Relaxed structures: AgNCO

The amount of Li in AgNCO was varied, by putting it in place of one Ag atom in cells of 32 and 16 atoms. In each cell the atoms and the lattice relaxed.

AgNCO (P21/m), relaxed in r2SCAN+D4 (our DFT code):
{"group": "P2_1/m", "cell": {"a": 3.303, "b": 6.167, "c": 5.608, "beta": 92.89}, "sites": [["Ag", "2a", 0, 0, 0], ["C", "2e", 0.3154, 0.25, 0.5774], ["N", "2e", 0.1987, 0.25, 0.7762], ["O", "2e", 0.4381, 0.25, 0.3822]]}

AgNCO (P21/m), relaxed in optB88-vdW (SIESTA):
{"group": "P2_1/m", "cell": {"a": 3.265, "b": 6.213, "c": 5.543, "beta": 95.03}, "sites": [["Ag", "2a", 0, 0, 0], ["C", "2e", 0.3393, 0.25, 0.5731], ["N", "2e", 0.2479, 0.25, 0.7842], ["O", "2e", 0.4494, 0.25, 0.3686]]}

Li substituting for Ag in AgNCO (P21/m), 12.5% Li, relaxed in r2SCAN+D3(BJ) (our DFT code) (doubtful):
32
Lattice="-0.1782 6.3303 5.5166 0.22 -6.1156 5.2825 6.6863 -0.1003 5.4408" pbc="T T T"
C 0.996 -1.758 2.488
O 1.335 -1.89 3.621
N 2.615 1.505 4.137
Li 0.12 -3.004 5.341
Ag 3.354 0.004 5.42
Ag 3.016 3.098 5.492
Ag -0.079 3.219 5.458
Ag -0.109 6.286 5.589
N 0.618 -1.471 6.507
N 4.092 -1.498 6.703
N 0.49 4.707 6.863
O 2.008 -4.458 7.187
O 5.372 1.897 7.219
O 1.756 1.587 7.438
C 1.079 -1.412 7.609
C 4.498 -1.573 7.826
C 4.233 4.695 7.862
C 2.429 -4.536 8.297
C 5.711 1.765 8.352
C 2.296 1.643 8.495
O 1.551 -1.392 8.704
O 4.919 -1.651 8.936
O 4.773 4.751 8.919
N 6.039 1.63 9.494
N 6.309 -4.638 9.616
N 2.845 1.704 9.556
Ag 3.374 0.111 10.82
Ag 6.638 0.051 10.768
Ag 3.513 3.24 10.865
N 3.904 -1.482 12.084
O 5.198 1.614 12.936
C 5.67 1.634 14.03

Li substituting for Ag in AgNCO (P21/m), 12.5% Li, relaxed in rVV10 (our DFT code):
32
Lattice="-0.341 6.5707 5.5361 0.0149 -6.3272 5.2644 6.6068 -0.063 5.2131" pbc="T T T"
Ag 0.11 -0.033 0.124
C 0.857 -1.863 2.525
O 1.21 -2.03 3.662
N 2.644 1.603 4.012
Li -0.074 -3.103 5.332
Ag 3.222 0.029 5.307
Ag 2.881 3.231 5.396
Ag -0.252 3.346 5.468
N 0.251 -1.504 6.495
N 3.799 -1.544 6.601
N 0.156 4.872 6.922
O 5.234 2.089 6.951
O 1.761 -4.495 7.053
O 1.525 1.651 7.342
C 0.762 -1.421 7.586
C 4.249 -1.652 7.716
C 3.987 4.907 7.766
C 5.587 1.922 8.088
C 2.21 -4.617 8.161
C 2.116 1.722 8.383
O 1.273 -1.388 8.676
O 4.697 -1.773 8.825
O 4.578 4.978 8.808
N 5.947 1.758 9.227
N 6.208 -4.764 9.383
N 2.74 1.796 9.415
Ag 6.334 0.091 10.489
Ag 3.059 0.151 10.707
Ag 3.222 3.398 10.753
N 3.377 -1.494 11.999
O 4.845 1.69 12.738
C 5.355 1.723 13.828

Li substituting for Ag in AgNCO (P21/m), 12.5% Li, relaxed in r2SCAN+D4 (our DFT code):
32
Lattice="-0.1799 6.3465 5.5253 0.2206 -6.1216 5.2797 6.705 -0.0961 5.4428" pbc="T T T"
C 0.988 -1.765 2.486
O 1.321 -1.896 3.621
N 2.625 1.517 4.149
Li 0.12 -3.005 5.341
Ag 3.363 0.008 5.423
Ag 3.025 3.111 5.498
Ag -0.08 3.229 5.464
Ag -0.112 6.299 5.6
N 0.616 -1.466 6.503
N 4.1 -1.5 6.697
N 0.488 4.717 6.869
O 2.022 -4.466 7.195
O 5.404 1.912 7.224
O 1.77 1.595 7.446
C 1.077 -1.406 7.605
C 4.505 -1.568 7.82
C 4.239 4.71 7.866
C 2.441 -4.537 8.305
C 5.737 1.781 8.359
C 2.306 1.653 8.505
O 1.548 -1.385 8.7
O 4.924 -1.639 8.93
O 4.775 4.768 8.925
N 6.058 1.646 9.502
N 6.33 -4.64 9.622
N 2.852 1.716 9.566
Ag 3.383 0.121 10.825
Ag 6.657 0.064 10.771
Ag 3.52 3.252 10.873
N 3.914 -1.474 12.084
O 5.218 1.626 12.951
C 5.689 1.647 14.045

Li substituting for Ag in AgNCO (P21/m), 12.5% Li, relaxed in HSE06+D3 (VASP):
32
Lattice="-0.4409 6.6315 5.5928 0.0034 -6.3665 5.2919 6.8668 -0.0897 5.1859" pbc="T T T"
Ag 0.076 0.005 0.082
C 0.907 -1.8 2.399
O 1.271 -1.928 3.524
N 2.722 1.621 4.098
Ag 3.324 0.021 5.314
Li -0.108 -3.117 5.367
Ag 3.062 3.257 5.404
Ag -0.33 3.382 5.518
N 0.242 -1.555 6.504
N 3.926 -1.579 6.53
N 0.098 4.96 6.861
O 5.377 1.971 7.104
O 1.786 -4.588 7.203
O 1.564 1.72 7.433
C 4.397 -1.655 7.627
C 0.744 -1.484 7.587
C 4.096 4.914 7.735
C 5.741 1.843 8.23
C 2.255 -4.669 8.293
C 2.111 1.76 8.486
O 4.865 -1.736 8.717
O 1.245 -1.449 8.668
O 4.644 4.954 8.788
N 6.409 -4.769 9.416
N 6.109 1.714 9.36
N 2.682 1.802 9.536
Ag 6.572 0.038 10.546
Ag 3.105 0.154 10.757
Ag 3.146 3.418 10.817
N 3.528 -1.495 11.977
O 4.965 1.757 12.845
C 5.466 1.792 13.926

Li substituting for Ag in AgNCO (P21/m), 12.5% Li, relaxed in optB88-vdW (SIESTA):
32
Lattice="-0.2547 6.5258 5.5236 0.3011 -6.1679 5.1319 6.597 -0.1196 5.3707" pbc="T T T"
C 1.08 -1.788 2.465
O 1.391 -1.925 3.639
N 2.457 1.545 4.105
Li 0.162 -2.994 5.23
Ag 3.31 0.03 5.349
Ag 2.951 3.172 5.441
Ag -0.116 3.352 5.426
N 0.722 -1.459 6.422
N 4.164 -1.486 6.594
N 0.546 4.883 6.8
O 1.947 -4.471 6.928
O 5.229 1.984 7.059
O 1.656 1.647 7.267
C 1.169 -1.358 7.563
C 4.552 -1.559 7.758
C 4.195 4.835 7.852
C 2.369 -4.549 8.072
C 5.54 1.847 8.233
C 2.17 1.751 8.37
O 1.639 -1.3 8.693
O 4.974 -1.638 8.902
O 4.709 4.938 8.955
N 6.199 -4.649 9.408
N 5.82 1.702 9.422
N 2.68 1.853 9.483
Ag 6.518 0.069 10.648
Ag 3.333 0.209 10.677
Ag 0.148 0.348 10.706
Ag 3.415 3.414 10.781
N 3.987 -1.436 11.871
O 5.027 1.717 12.661
C 5.497 1.775 13.791
